Relaxed structures: ScRhNi2B

One point defect at a time was put into ScRhNi2B: B vacancy; Rh vacancy; O interstitial. The perfect cell has 30 atoms. Its lattice was held, and the atoms relaxed.

ScRhNi2B (P4/mmm), relaxed in r2SCAN:
{"group": "P4/mmm", "cell": {"a": 3.9, "c": 4.066}, "sites": [["B", "1d", 0.5, 0.5, 0.5], ["Ni", "2e", 0, 0.5, 0.5], ["Rh", "1c", 0.5, 0.5, 0], ["Sc", "1a", 0, 0, 0]]}

ScRhNi2B (P4/mmm), relaxed in PBEsol:
{"group": "P4/mmm", "cell": {"a": 3.884, "c": 4.048}, "sites": [["B", "1d", 0.5, 0.5, 0.5], ["Ni", "2e", 0, 0.5, 0.5], ["Rh", "1c", 0.5, 0.5, 0], ["Sc", "1a", 0, 0, 0]]}

A neutral B vacancy in ScRhNi2B (P4/mmm), 30-atom cell, relaxed in r2SCAN:
{"group": "C2/m", "cell": {"a": 11.268, "b": 7.8, "c": 9.019, "beta": 110.57}, "sites": [["B", "2a", 0, 0, 0], ["B", "4i", 0.159, 0.5, 0.6831], ["B", "4i", 0.1766, 0, 0.6691], ["Ni", "2c", 0, 0, 0.5], ["Ni", "2d", 0, 0.5, 0.5], ["Ni", "4g", 0, 0.2542, 0], ["Ni", "4i", 0.1596, 0.5, 0.16], ["Ni", "4i", 0.1668, 0, 0.1671], ["Ni", "8j", 0.1624, 0.2502, 0.6609], ["Rh", "4i", 0.0769, 0.5, 0.8483], ["Rh", "4i", 0.0834, 0, 0.8304], ["Rh", "4i", 0.2483, 0.5, 0.5079], ["Sc", "4e", 0.25, 0.25, 0], ["Sc", "8j", 0.0836, 0.2534, 0.3287]]}

A neutral B vacancy in ScRhNi2B (P4/mmm), 30-atom cell, relaxed in PBEsol:
{"group": "C2/m", "cell": {"a": 11.22, "b": 7.768, "c": 8.979, "beta": 110.55}, "sites": [["B", "2a", 0, 0, 0], ["B", "4i", 0.159, 0.5, 0.6829], ["B", "4i", 0.1764, 0, 0.6689], ["Ni", "2c", 0, 0, 0.5], ["Ni", "2d", 0, 0.5, 0.5], ["Ni", "4g", 0, 0.2548, 0], ["Ni", "4i", 0.1593, 0.5, 0.1598], ["Ni", "4i", 0.1668, 0, 0.167], ["Ni", "8j", 0.1629, 0.2502, 0.6615], ["Rh", "4i", 0.0769, 0.5, 0.8487], ["Rh", "4i", 0.0834, 0, 0.8305], ["Rh", "4i", 0.2483, 0.5, 0.5082], ["Sc", "4e", 0.25, 0.25, 0], ["Sc", "8j", 0.0835, 0.2535, 0.3287]]}

A neutral Rh vacancy in ScRhNi2B (P4/mmm), 30-atom cell, relaxed in r2SCAN:
{"group": "C2/m", "cell": {"a": 11.268, "b": 7.8, "c": 9.019, "beta": 110.57}, "sites": [["B", "4i", 0.0412, 0.5, 0.9222], ["B", "4i", 0.0905, 0, 0.836], ["B", "4i", 0.2361, 0.5, 0.504], ["Ni", "4f", 0.25, 0.25, 0.5], ["Ni", "4i", 0.0687, 0.5, 0.3256], ["Ni", "4i", 0.0831, 0, 0.3332], ["Ni", "4i", 0.2434, 0.5, 0.9889], ["Ni", "8j", 0.0881, 0.26, 0.8317], ["Rh", "2a", 0, 0, 0], ["Rh", "4i", 0.1678, 0.5, 0.6806], ["Rh", "4i", 0.1705, 0, 0.6628], ["Sc", "4h", 0, 0.2529, 0.5], ["Sc", "8j", 0.153, 0.2693, 0.1543]]}

A neutral Rh vacancy in ScRhNi2B (P4/mmm), 30-atom cell, relaxed in PBEsol:
{"group": "C2/m", "cell": {"a": 11.22, "b": 7.768, "c": 8.979, "beta": 110.55}, "sites": [["B", "4i", 0.0411, 0.5, 0.9225], ["B", "4i", 0.0902, 0, 0.8357], ["B", "4i", 0.236, 0.5, 0.5036], ["Ni", "4f", 0.25, 0.25, 0.5], ["Ni", "4i", 0.0684, 0.5, 0.3256], ["Ni", "4i", 0.0836, 0, 0.3331], ["Ni", "4i", 0.2435, 0.5, 0.9889], ["Ni", "8j", 0.0883, 0.26, 0.8317], ["Rh", "2a", 0, 0, 0], ["Rh", "4i", 0.1678, 0.5, 0.6811], ["Rh", "4i", 0.1704, 0, 0.6626], ["Sc", "4h", 0, 0.2529, 0.5], ["Sc", "8j", 0.1528, 0.2695, 0.1541]]}

A neutral O interstitial in ScRhNi2B (P4/mmm), 30-atom cell, relaxed in r2SCAN:
31
Lattice="3.9 3.9 -4.066 3.9 -3.9 -4.066 -3.9 0 -8.1319" pbc="T T T"
B 1.939 -1.961 -14.169
Ni 1.974 0 -14.206
B 1.939 1.961 -14.169
Sc 3.883 0 -12.162
Rh 2.011 -1.927 -12.137
Sc 0.039 0 -12.108
Rh 2.011 1.927 -12.137
Ni 0.011 -1.978 -10.128
B 1.95 -1.955 -10.099
Ni 3.889 -1.978 -10.071
Ni -1.648 0 -10.086
Ni 1.95 0 -10.099
Ni 5.548 0 -10.113
Ni 0.011 1.978 -10.128
B 1.95 1.955 -10.099
Ni 3.889 1.978 -10.071
Rh 1.889 -1.927 -8.061
Sc -3.885 0 -8.139
Sc 3.861 0 -8.091
Rh 1.889 1.927 -8.061
Sc 0.017 0 -8.036
B 1.961 -1.961 -6.03
Ni 3.9 -1.651 -6.033
Ni -1.95 0 -6.033
Ni 1.926 0 -5.993
Ni 3.9 1.651 -6.033
B 1.961 1.961 -6.03
Rh 1.95 -1.95 -4
Rh 1.95 1.95 -4
Sc -0.015 0 -3.928
O 0 -0.001 -1.967

A neutral O interstitial in ScRhNi2B (P4/mmm), 30-atom cell, relaxed in PBEsol:
31
Lattice="3.884 3.884 -4.0478 3.884 -3.884 -4.0478 -3.884 0 -8.0956" pbc="T T T"
B 1.924 -1.957 -14.105
Ni 1.973 0 -14.138
B 1.925 1.957 -14.105
Rh 2.002 -1.919 -12.082
Sc 0.038 0 -12.05
Sc 3.868 0 -12.106
Rh 2.002 1.919 -12.082
Ni 0.008 -1.969 -10.08
B 1.942 -1.946 -10.054
Ni 1.942 0 -10.054
Ni 5.531 0 -10.067
B 1.942 1.947 -10.054
Ni 0.008 1.969 -10.08
Ni 3.876 -1.969 -10.029
Ni -1.647 0 -10.042
Ni 3.876 1.969 -10.029
Sc -3.869 0 -8.1
Sc 3.846 0 -8.058
Rh 1.882 -1.919 -8.027
Sc 0.016 0 -8.002
Rh 1.882 1.919 -8.027
B 1.96 -1.957 -6.003
Ni 3.884 -1.638 -6.006
Ni -1.942 0 -6.006
Ni 1.911 0 -5.971
Ni 3.884 1.638 -6.006
B 1.959 1.957 -6.003
Rh 1.942 -1.942 -3.982
Rh 1.942 1.942 -3.983
Sc -0.015 0 -3.913
O 0 -0.001 -1.959
